Relaxed structures: Fe2AlO4

Biaxial strain was applied to Fe2AlO4 in the (111) plane. Positive strain is tensile. Indices refer to the conventional cell of the ordered crystal (Fd-3m). The atoms and the rest of the lattice relaxed, so that the only stress is the imposed one.

Fe2AlO4 (Fd-3m), -1.5% biaxial strain in the (111) plane, spin-polarized, relaxed in PBEsol (VASP):
{"group": "C2/m", "cell": {"a": 9.962, "b": 5.752, "c": 5.87, "beta": 124.44}, "sites": [["Al", "4i", 0.1263, 0.5, 0.8789], ["Fe", "2a", 0, 0, 0], ["Fe", "2c", 0, 0, 0.5], ["Fe", "4f", 0.25, 0.25, 0.5], ["O", "4i", 0.2491, 0, 0.2496], ["O", "4i", 0.2493, 0.5, 0.2478], ["O", "8j", 0.0002, 0.249, 0.2496]]}

Fe2AlO4 (Fd-3m), -0.75% biaxial strain in the (111) plane, spin-polarized, relaxed in PBEsol (VASP):
{"group": "R-3m", "cell": {"a": 5.796, "c": 14.414}, "sites": [["Al", "6c", 0, 0, 0.3743], ["Fe", "3a", 0, 0, 0], ["Fe", "9d", 0, 0.5, 0.5], ["O", "6c", 0, 0, 0.2503], ["O", "18h", 0.0009, 0.5005, 0.7499]]}

Fe2AlO4 (Fd-3m), +0.75% biaxial strain in the (111) plane, spin-polarized, relaxed in PBEsol (VASP):
{"group": "R-3m", "cell": {"a": 5.883, "c": 14.2}, "sites": [["Al", "6c", 0, 0, 0.1244], ["Fe", "3b", 0, 0, 0.5], ["Fe", "9e", 0, 0.5, 0], ["O", "6c", 0, 0, 0.2506], ["O", "18h", 0.0001, 0.5001, 0.7499]]}

Fe2AlO4 (Fd-3m), +1.5% biaxial strain in the (111) plane, spin-polarized, relaxed in PBEsol (VASP):
{"group": "C2/m", "cell": {"a": 9.999, "b": 5.927, "c": 5.812, "beta": 123.92}, "sites": [["Al", "4i", 0.1237, 0.5, 0.8761], ["Fe", "2a", 0, 0, 0], ["Fe", "2c", 0, 0, 0.5], ["Fe", "4f", 0.25, 0.25, 0.5], ["O", "4i", 0.249, 0, 0.2512], ["O", "4i", 0.2494, 0.5, 0.2496], ["O", "8j", 0.0001, 0.2505, 0.2496]]}

Fe2AlO4 (Fd-3m), +1.5% biaxial strain in the (111) plane, other dimensions held, spin-polarized, relaxed in PBEsol (VASP):
{"group": "R-3m", "cell": {"a": 5.927, "c": 14.304}, "sites": [["Al", "6c", 0, 0, 0.1244], ["Fe", "3b", 0, 0, 0.5], ["Fe", "9e", 0, 0.5, 0], ["O", "6c", 0, 0, 0.2506], ["O", "18h", 0.0001, 0.5, 0.7499]]}
